Relaxed structures: Sr2SnO4

Hydrostatic pressure was applied to Sr2SnO4. The atoms and the lattice relaxed at each pressure.

Sr2SnO4 (Cmce), relaxed in AM05 (VASP):
{"group": "Cmce", "cell": {"a": 5.736, "b": 12.454, "c": 5.858}, "sites": [["O", "8e", 0.25, 0.0207, 0.25], ["O", "8f", 0, 0.1635, 0.9441], ["Sn", "4a", 0, 0, 0], ["Sr", "8f", 0, 0.1468, 0.5152]]}

Sr2SnO4 (Cmce), relaxed in SCAN+rVV10 (VASP):
{"group": "Cmce", "cell": {"a": 5.703, "b": 12.544, "c": 5.787}, "sites": [["O", "8e", 0.25, 0.0165, 0.25], ["O", "8f", 0, 0.1629, 0.9541], ["Sn", "4a", 0, 0, 0], ["Sr", "8f", 0, 0.147, 0.5113]]}

Sr2SnO4 (Cmce), relaxed in r2SCANh+SOC (our DFT code):
{"group": "Cmce", "cell": {"a": 5.699, "b": 12.518, "c": 5.784}, "sites": [["O", "8e", 0.25, 0.0159, 0.25], ["O", "8f", 0, 0.1626, 0.9549], ["Sn", "4a", 0, 0, 0], ["Sr", "8f", 0, 0.1469, 0.5125]]}

Sr2SnO4 (Cmce), at 2.5 GPa, relaxed in HSE06 (our DFT code):
{"group": "Cmce", "cell": {"a": 5.672, "b": 12.411, "c": 5.777}, "sites": [["O", "8e", 0.25, 0.0182, 0.25], ["O", "8f", 0, 0.1631, 0.9496], ["Sn", "4a", 0, 0, 0], ["Sr", "8f", 0, 0.1472, 0.5135]]}

Sr2SnO4 (Cmce), at 2.5 GPa, relaxed in PBEsol (our DFT code):
{"group": "Cmce", "cell": {"a": 5.663, "b": 12.336, "c": 5.797}, "sites": [["O", "8e", 0.25, 0.021, 0.25], ["O", "8f", 0, 0.1643, 0.9443], ["Sn", "4a", 0, 0, 0], ["Sr", "8f", 0, 0.1471, 0.5145]]}

Sr2SnO4 (Cmce), at 2.5 GPa, relaxed in r2SCAN (our DFT code):
{"group": "Cmce", "cell": {"a": 5.675, "b": 12.471, "c": 5.768}, "sites": [["O", "8e", 0.25, 0.0166, 0.25], ["O", "8f", 0, 0.1633, 0.9539], ["Sn", "4a", 0, 0, 0], ["Sr", "8f", 0, 0.1471, 0.5122]]}

Sr2SnO4 (Cmce), at 2.5 GPa, relaxed in AM05 (VASP):
{"group": "Cmce", "cell": {"a": 5.689, "b": 12.388, "c": 5.819}, "sites": [["O", "8e", 0.25, 0.0207, 0.25], ["O", "8f", 0, 0.164, 0.9448], ["Sn", "4a", 0, 0, 0], ["Sr", "8f", 0, 0.147, 0.5147]]}

Sr2SnO4 (Cmce), at 2.5 GPa, relaxed in SCAN+rVV10 (VASP):
{"group": "Cmce", "cell": {"a": 5.659, "b": 12.483, "c": 5.751}, "sites": [["O", "8e", 0.25, 0.0164, 0.25], ["O", "8f", 0, 0.1634, 0.955], ["Sn", "4a", 0, 0, 0], ["Sr", "8f", 0, 0.1472, 0.511]]}

Sr2SnO4 (Cmce), at 2.5 GPa, relaxed in r2SCAN+D3(BJ) (our DFT code):
{"group": "Cmce", "cell": {"a": 5.655, "b": 12.441, "c": 5.748}, "sites": [["O", "8e", 0.25, 0.0165, 0.25], ["O", "8f", 0, 0.1636, 0.9544], ["Sn", "4a", 0, 0, 0], ["Sr", "8f", 0, 0.1471, 0.5118]]}

Sr2SnO4 (Cmce), at 2.5 GPa, relaxed in r2SCANh+SOC (our DFT code):
{"group": "Cmce", "cell": {"a": 5.66, "b": 12.456, "c": 5.745}, "sites": [["O", "8e", 0.25, 0.0157, 0.25], ["O", "8f", 0, 0.1631, 0.9558], ["Sn", "4a", 0, 0, 0], ["Sr", "8f", 0, 0.147, 0.5118]]}

Sr2SnO4 (Cmce), at 5 GPa, relaxed in HSE06 (our DFT code):
{"group": "Cmce", "cell": {"a": 5.632, "b": 12.352, "c": 5.741}, "sites": [["O", "8e", 0.25, 0.0181, 0.25], ["O", "8f", 0, 0.1636, 0.9502], ["Sn", "4a", 0, 0, 0], ["Sr", "8f", 0, 0.1473, 0.513]]}

Sr2SnO4 (Cmce), at 5 GPa, relaxed in PBEsol (our DFT code):
{"group": "Cmce", "cell": {"a": 5.621, "b": 12.276, "c": 5.762}, "sites": [["O", "8e", 0.25, 0.021, 0.25], ["O", "8f", 0, 0.1648, 0.9448], ["Sn", "4a", 0, 0, 0], ["Sr", "8f", 0, 0.1472, 0.5142]]}

Sr2SnO4 (Cmce), at 5 GPa, relaxed in r2SCAN (our DFT code):
{"group": "Cmce", "cell": {"a": 5.637, "b": 12.412, "c": 5.732}, "sites": [["O", "8e", 0.25, 0.0165, 0.25], ["O", "8f", 0, 0.1638, 0.9547], ["Sn", "4a", 0, 0, 0], ["Sr", "8f", 0, 0.1472, 0.5117]]}

Sr2SnO4 (Cmce), at 5 GPa, relaxed in AM05 (VASP):
{"group": "Cmce", "cell": {"a": 5.646, "b": 12.326, "c": 5.783}, "sites": [["O", "8e", 0.25, 0.0207, 0.25], ["O", "8f", 0, 0.1645, 0.9452], ["Sn", "4a", 0, 0, 0], ["Sr", "8f", 0, 0.1471, 0.5143]]}

Sr2SnO4 (Cmce), at 5 GPa, relaxed in SCAN+rVV10 (VASP):
{"group": "Cmce", "cell": {"a": 5.619, "b": 12.425, "c": 5.72}, "sites": [["O", "8e", 0.25, 0.0164, 0.25], ["O", "8f", 0, 0.1638, 0.9555], ["Sn", "4a", 0, 0, 0], ["Sr", "8f", 0, 0.1473, 0.5107]]}

Sr2SnO4 (Cmce), at 5 GPa, relaxed in r2SCAN+D3(BJ) (our DFT code):
{"group": "Cmce", "cell": {"a": 5.618, "b": 12.383, "c": 5.713}, "sites": [["O", "8e", 0.25, 0.0164, 0.25], ["O", "8f", 0, 0.164, 0.9551], ["Sn", "4a", 0, 0, 0], ["Sr", "8f", 0, 0.1472, 0.5114]]}

Sr2SnO4 (Cmce), at 5 GPa, relaxed in r2SCANh+SOC (our DFT code):
{"group": "Cmce", "cell": {"a": 5.623, "b": 12.398, "c": 5.71}, "sites": [["O", "8e", 0.25, 0.0156, 0.25], ["O", "8f", 0, 0.1635, 0.9565], ["Sn", "4a", 0, 0, 0], ["Sr", "8f", 0, 0.1471, 0.5113]]}

Sr2SnO4 (Cmce), at 10 GPa, relaxed in HSE06 (our DFT code):
{"group": "Cmce", "cell": {"a": 5.564, "b": 12.245, "c": 5.679}, "sites": [["O", "8e", 0.25, 0.0181, 0.25], ["O", "8f", 0, 0.1644, 0.9511], ["Sn", "4a", 0, 0, 0], ["Sr", "8f", 0, 0.1475, 0.5123]]}

Sr2SnO4 (Cmce), at 10 GPa, relaxed in PBEsol (our DFT code):
{"group": "Cmce", "cell": {"a": 5.548, "b": 12.166, "c": 5.702}, "sites": [["O", "8e", 0.25, 0.0211, 0.25], ["O", "8f", 0, 0.1655, 0.9455], ["Sn", "4a", 0, 0, 0], ["Sr", "8f", 0, 0.1473, 0.5138]]}

Sr2SnO4 (Cmce), at 10 GPa, relaxed in r2SCAN (our DFT code):
{"group": "Cmce", "cell": {"a": 5.57, "b": 12.305, "c": 5.669}, "sites": [["O", "8e", 0.25, 0.0163, 0.25], ["O", "8f", 0, 0.1645, 0.9558], ["Sn", "4a", 0, 0, 0], ["Sr", "8f", 0, 0.1473, 0.511]]}

Sr2SnO4 (Cmce), at 10 GPa, relaxed in AM05 (VASP):
{"group": "Cmce", "cell": {"a": 5.571, "b": 12.215, "c": 5.722}, "sites": [["O", "8e", 0.25, 0.0208, 0.25], ["O", "8f", 0, 0.1653, 0.9458], ["Sn", "4a", 0, 0, 0], ["Sr", "8f", 0, 0.1472, 0.5138]]}

Sr2SnO4 (Cmce), at 10 GPa, relaxed in SCAN+rVV10 (VASP):
{"group": "Cmce", "cell": {"a": 5.553, "b": 12.314, "c": 5.662}, "sites": [["O", "8e", 0.25, 0.0162, 0.25], ["O", "8f", 0, 0.1646, 0.9564], ["Sn", "4a", 0, 0, 0], ["Sr", "8f", 0, 0.1474, 0.5103]]}

Sr2SnO4 (Cmce), at 10 GPa, relaxed in r2SCAN+D3(BJ) (our DFT code):
{"group": "Cmce", "cell": {"a": 5.553, "b": 12.277, "c": 5.652}, "sites": [["O", "8e", 0.25, 0.0163, 0.25], ["O", "8f", 0, 0.1647, 0.9561], ["Sn", "4a", 0, 0, 0], ["Sr", "8f", 0, 0.1474, 0.5108]]}

Sr2SnO4 (Cmce), at 10 GPa, relaxed in r2SCANh+SOC (our DFT code):
{"group": "Cmce", "cell": {"a": 5.559, "b": 12.293, "c": 5.649}, "sites": [["O", "8e", 0.25, 0.0154, 0.25], ["O", "8f", 0, 0.1643, 0.9577], ["Sn", "4a", 0, 0, 0], ["Sr", "8f", 0, 0.1473, 0.5106]]}
